Relaxed structures: SnGeSiN4

Biaxial strain was applied to SnGeSiN4 in the (100) plane. Positive strain is tensile. Indices refer to the conventional cell of the ordered crystal (Pm). The atoms and the rest of the lattice relaxed, so that the only stress is the imposed one.

SnGeSiN4 (Pm), -1.2% biaxial strain in the (100) plane, relaxed in PBEsol (VASP):
{"group": "Pm", "cell": {"a": 8.042, "b": 3.08, "c": 8.149, "beta": 117.88}, "sites": [["Ge", "1a", 0.4047, 0, 0.233], ["Ge", "1b", 0.245, 0.5, 0.8421], ["N", "1a", 0.2808, 0, 0.9766], ["N", "1a", 0.6567, 0, 0.3046], ["N", "1a", 0.6723, 0, 0.725], ["N", "1a", 0.9941, 0, 0.2912], ["N", "1b", 0.0037, 0.5, 0.6434], ["N", "1b", 0.3526, 0.5, 0.3208], ["N", "1b", 0.3594, 0.5, 0.6942], ["N", "1b", 0.6913, 0.5, 0.0262], ["Si", "1a", 0.7545, 0, 0.1555], ["Si", "1b", 0.6013, 0.5, 0.7843], ["Sn", "1a", 0.824, 0, 0.5814], ["Sn", "1b", 0.1598, 0.5, 0.4216]]}

SnGeSiN4 (Pm), -2.4% biaxial strain in the (100) plane, relaxed in PBEsol (VASP):
{"group": "Pm", "cell": {"a": 7.944, "b": 3.042, "c": 8.194, "beta": 117.37}, "sites": [["Ge", "1a", 0.4007, 0, 0.2315], ["Ge", "1b", 0.2424, 0.5, 0.8425], ["N", "1a", 0.274, 0, 0.9772], ["N", "1a", 0.6544, 0, 0.3002], ["N", "1a", 0.6769, 0, 0.7265], ["N", "1a", 0.9961, 0, 0.2913], ["N", "1b", 0.0042, 0.5, 0.6386], ["N", "1b", 0.3549, 0.5, 0.326], ["N", "1b", 0.3615, 0.5, 0.698], ["N", "1b", 0.6934, 0.5, 0.0253], ["Si", "1a", 0.7566, 0, 0.1545], ["Si", "1b", 0.6048, 0.5, 0.7864], ["Sn", "1a", 0.8193, 0, 0.5736], ["Sn", "1b", 0.1608, 0.5, 0.4285]]}

SnGeSiN4 (Pm), -3.6% biaxial strain in the (100) plane, relaxed in PBEsol (VASP):
{"group": "Pm", "cell": {"a": 7.846, "b": 3.005, "c": 8.242, "beta": 116.92}, "sites": [["Ge", "1a", 0.3968, 0, 0.2296], ["Ge", "1b", 0.2388, 0.5, 0.8425], ["N", "1a", 0.2669, 0, 0.9776], ["N", "1a", 0.6525, 0, 0.2955], ["N", "1a", 0.6812, 0, 0.7279], ["N", "1a", 0.9991, 0, 0.2914], ["N", "1b", 0.0036, 0.5, 0.6346], ["N", "1b", 0.3585, 0.5, 0.3314], ["N", "1b", 0.3632, 0.5, 0.7018], ["N", "1b", 0.6961, 0.5, 0.0245], ["Si", "1a", 0.7593, 0, 0.1535], ["Si", "1b", 0.6081, 0.5, 0.7886], ["Sn", "1a", 0.8135, 0, 0.5661], ["Sn", "1b", 0.1624, 0.5, 0.4348]]}

SnGeSiN4 (Pm), -3.6% biaxial strain in the (100) plane, other dimensions held, relaxed in PBEsol (VASP):
{"group": "Pm", "cell": {"a": 7.846, "b": 3.005, "c": 8.044, "beta": 117.6}, "sites": [["Ge", "1a", 0.4015, 0, 0.2369], ["Ge", "1b", 0.244, 0.5, 0.8459], ["N", "1a", 0.2648, 0, 0.98], ["N", "1a", 0.6547, 0, 0.299], ["N", "1a", 0.6804, 0, 0.7277], ["N", "1a", 0.997, 0, 0.2785], ["N", "1b", 0.0068, 0.5, 0.6343], ["N", "1b", 0.3615, 0.5, 0.6988], ["N", "1b", 0.3652, 0.5, 0.3404], ["N", "1b", 0.6878, 0.5, 0.0227], ["Si", "1a", 0.7544, 0, 0.1506], ["Si", "1b", 0.6044, 0.5, 0.7832], ["Sn", "1a", 0.8205, 0, 0.5738], ["Sn", "1b", 0.1572, 0.5, 0.4281]]}
